Relaxed structures: InSn

Biaxial strain was applied to InSn in the (100) plane. Positive strain is tensile. Indices refer to the conventional cell of the ordered crystal (Cmme). On the tetragonal axes of the simpler crystal in which In and Sn aren't told apart, (100) is of the type {110}. The atoms and the rest of the lattice relaxed, so that the only stress is the imposed one.

InSn (Cmme), -1.5% biaxial strain in the (100) plane, relaxed in PBE:
{"group": "Cmme", "cell": {"a": 4.567, "b": 4.678, "c": 10.398}, "sites": [["In", "4g", 0, 0.25, 0.8739], ["Sn", "4g", 0, 0.25, 0.3775]]}

InSn (Cmme), -3% biaxial strain in the (100) plane, relaxed in PBE:
{"group": "Cmme", "cell": {"a": 4.498, "b": 4.797, "c": 10.239}, "sites": [["In", "4g", 0, 0.25, 0.8742], ["Sn", "4g", 0, 0.25, 0.3757]]}

InSn (Cmme), -4.5% biaxial strain in the (100) plane, relaxed in PBE:
{"group": "Cmme", "cell": {"a": 4.428, "b": 4.979, "c": 10.081}, "sites": [["In", "4g", 0, 0.25, 0.8729], ["Sn", "4g", 0, 0.25, 0.375]]}

InSn (Cmme), -4.5% biaxial strain in the (100) plane, other dimensions held, relaxed in PBE:
{"group": "Cmme", "cell": {"a": 4.428, "b": 4.568, "c": 10.081}, "sites": [["In", "4g", 0, 0.25, 0.876], ["Sn", "4g", 0, 0.25, 0.375]]}
